Relaxed structures: WMoS3Se

One point defect at a time was put into WMoS3Se: S vacancy (site 6 of 6); S-on-Mo antisite (next to 6 S); W vacancy (site 1 of 2). The perfect cell has 36 atoms. Its lattice was held, and the atoms relaxed.

A neutral S vacancy (site 6 of 6) in WMoS3Se (P3m1), 36-atom cell, relaxed in PBE+D3(BJ) (GPAW):
{"group": "P31m", "cell": {"a": 5.507, "c": 24.531}, "sites": [["Mo", "1a", 0, 0, 0.3749], ["Mo", "2b", "1/3", "2/3", 0.3751], ["Mo", "3c", 0, 0.3333, 0.1214], ["S", "1a", 0, 0, 0.058], ["S", "1a", 0, 0, 0.1849], ["S", "1a", 0, 0, 0.6916], ["S", "2b", "1/3", "2/3", 0.058], ["S", "2b", "1/3", "2/3", 0.1849], ["S", "2b", "1/3", "2/3", 0.5646], ["S", "2b", "1/3", "2/3", 0.6917], ["S", "3c", 0, 0.3332, 0.8115], ["S", "3c", 0, 0.3334, 0.9392], ["Se", "3c", 0, 0.3326, 0.4447], ["Se", "3c", 0, 0.3336, 0.3053], ["W", "1a", 0, 0, 0.8754], ["W", "2b", "1/3", "2/3", 0.8753], ["W", "3c", 0, 0.3281, 0.6281]]}

A neutral S-on-Mo antisite (next to 6 S) in WMoS3Se (P3m1), 36-atom cell, relaxed in PBE+D3(BJ) (GPAW):
36
Lattice="4.7691 -2.7534 0 0 5.5069 0 0 0 24.5307" pbc="T T T"
S 4.689 0.849 1.441
S 1.607 1.017 1.441
S 3.112 3.708 1.418
Mo 3.128 -0.038 2.995
Mo 1.595 2.813 2.995
S 0.581 5.169 2.983
S 4.688 0.85 4.546
S 1.606 1.018 4.546
S 3.113 3.707 4.569
Se 3.156 0.01 7.45
Se 1.567 2.765 7.45
Se 4.744 2.765 7.453
Mo 1.567 0.93 9.162
Mo 4.745 0.928 9.162
Mo 3.154 3.683 9.161
Se 3.155 0.011 10.873
Se 1.566 2.765 10.873
Se 4.745 2.765 10.872
S 1.567 0.928 13.866
S 4.746 0.928 13.866
S 3.157 3.682 13.867
W 3.157 0.01 15.434
W 1.567 2.764 15.434
W 4.746 2.764 15.434
S 1.567 0.928 17.001
S 4.746 0.928 17.001
S 3.157 3.682 17.001
S 3.155 0.012 19.941
S 1.565 2.765 19.941
S 4.744 2.765 19.942
W 1.565 0.93 21.508
W 4.744 0.929 21.508
W 3.154 3.683 21.509
S 3.155 0.01 23.076
S 1.566 2.766 23.076
S 4.744 2.765 23.074

A neutral W vacancy (site 1 of 2) in WMoS3Se (P3m1), 36-atom cell, spin-polarized, relaxed in PBE+D3(BJ) (GPAW):
{"group": "P31m", "cell": {"a": 5.507, "c": 24.531}, "sites": [["Mo", "1a", 0, 0, 0.1214], ["Mo", "2b", "1/3", "2/3", 0.1214], ["Mo", "3c", 0, 0.6664, 0.3763], ["S", "1a", 0, 0, 0.8104], ["S", "1a", 0, 0, 0.9381], ["S", "2b", "1/3", "2/3", 0.8104], ["S", "2b", "1/3", "2/3", 0.9382], ["S", "3c", 0, 0.655, 0.6908], ["S", "3c", 0, 0.6567, 0.5649], ["S", "3c", 0, 0.6667, 0.1849], ["S", "3c", 0, 0.6667, 0.058], ["Se", "1a", 0, 0, 0.3066], ["Se", "1a", 0, 0, 0.4461], ["Se", "2b", "1/3", "2/3", 0.3066], ["Se", "2b", "1/3", "2/3", 0.4462], ["W", "2b", "1/3", "2/3", 0.6276], ["W", "3c", 0, 0.6664, 0.8743]]}
